ScNiPt4 (Cmmm)

ScNiPt4 was modelled from ScNi5 (P6/mmm) by replacing 80% of the Ni by Pt in an ordered pattern.

VASP relaxed the cell in r2SCAN, with PBE PAW potentials (Sc_sv, Ni, Pt), a 450 eV cutoff, Gaussian smearing of 0.1 eV. A copy was also relaxed with PBEsol (VASP) and the machine-learned potential MACE-MPA-0.

Computing times, on virtual CPUs of a shared Intel Xeon server
Method | k-points | One run
r2SCAN (VASP) | 10×10×10 | 4.2 min on 8 CPUs
PBEsol (VASP) | 10×10×10 | 1.9 min on 2 CPUs
MACE-MPA-0 | n/a | under 1 s on 1 CPU
One run is the wall time to compute the 6-atom cell from scratch, at fixed geometry with those k-points, plus any analysis of its bands, orbitals and charges, which differs between methods.

A machine-learned potential finds that this structure, once disturbed, distorts and gains at least 50 meV per atom. The properties listed below are for a state with no moment on Ni. The density of states is a broadened average over interpolated bands, and can be 20% or more from the value at the Fermi level itself.

Method | Formation energy (eV/atom) | Volume per atom (Å³) | Bulk modulus (GPa) | Density of states within 0.4 eV of E_F (states/eV per atom)
r2SCAN | −0.573 | 16.42 | n/a | 0.78
PBEsol | −0.511 | 16.12 | n/a | 0.82
MACE-MPA-0 | −0.524 | 16.82 | 181 | n/a

It has no band gap in r2SCAN, and the states at the Fermi level are mainly Pt d and Ni d.

At 0 K, MACE-MPA-0 finds it unstable, with imaginary vibration at the zone centre (down to 47i cm⁻¹).

The crystal is orthorhombic, Cmmm (No. 65), with a = 5.282 Å, b = 8.456 Å, c = 4.411 Å. Its sites are Sc 2a (0, 0, 0); Pt 4f (1/4, 1/4, 1/2), 4i (0, 0.337, 0); Ni 2c (0, 1/2, 1/2).